Relaxed structures: HfWO4

Films of HfWO4 with (101) faces were cut to different thicknesses. Each has the bulk's composition, and bare surfaces. Indices refer to the conventional cell of the ordered crystal (P4/mmm). On the cubic axes of the simpler crystal in which W and Hf aren't told apart, (101) is of the type {111}. The in-plane lattice was held at the bulk's, and all atoms relaxed.

The (101) surface of HfWO4 (P4/mmm), 5.8 Å film, relaxed in PBE (GPAW):
12
Lattice="6.0894 0 0 0 3.577 0 0 0 17.3865" pbc="T T F"
O 6.073 0 6.501
O 3.068 1.789 6.498
Hf 2.154 0 7.252
W 5.229 1.789 7.299
O 4.188 0 7.985
O 1.039 1.789 8.061
O 5.266 1.789 9.326
O 2.116 0 9.402
Hf 4.151 0 10.135
W 1.075 1.789 10.087
O 0.232 0 10.885
O 3.236 1.789 10.888

The (101) surface of HfWO4 (P4/mmm), 8.7 Å film, relaxed in PBE (GPAW):
18
Lattice="6.0894 0 0 0 3.577 0 0 0 20.2786" pbc="T T F"
O 3.293 1.789 6.318
O 6.03 0 6.662
W 5.016 1.789 7.206
Hf 2.087 0 7.326
O 4.107 0 7.994
O 1.208 1.789 7.951
O 5.255 1.789 9.315
O 2.098 0 9.454
Hf 4.203 0 10.139
W 1.158 1.789 10.139
O 0.219 0 10.825
O 3.152 1.789 10.964
O 4.299 0 12.285
O 1.109 1.789 12.328
Hf 0.23 0 12.953
W 3.391 1.789 13.073
O 2.377 0 13.617
O 5.113 1.789 13.961

The (101) surface of HfWO4 (P4/mmm), 11.6 Å film, relaxed in PBE (GPAW):
24
Lattice="6.0894 0 0 0 3.577 0 0 0 23.1706" pbc="T T F"
O 3.305 1.789 6.321
O 6.017 0 6.663
W 5.021 1.789 7.208
Hf 2.088 0 7.33
O 1.209 1.789 7.93
O 4.096 0 8.012
O 5.279 1.789 9.282
O 2.068 0 9.451
W 1.128 1.789 10.135
Hf 4.217 0 10.155
O 0.18 0 10.812
O 3.194 1.789 10.876
O 1.225 1.789 12.294
O 4.239 0 12.359
Hf 0.202 0 13.016
W 3.291 1.789 13.035
O 2.351 0 13.72
O 5.228 1.789 13.888
O 0.323 0 15.158
O 3.209 1.789 15.241
Hf 2.33 0 15.841
W 5.487 1.789 15.962
O 4.491 0 16.508
O 1.114 1.789 16.85
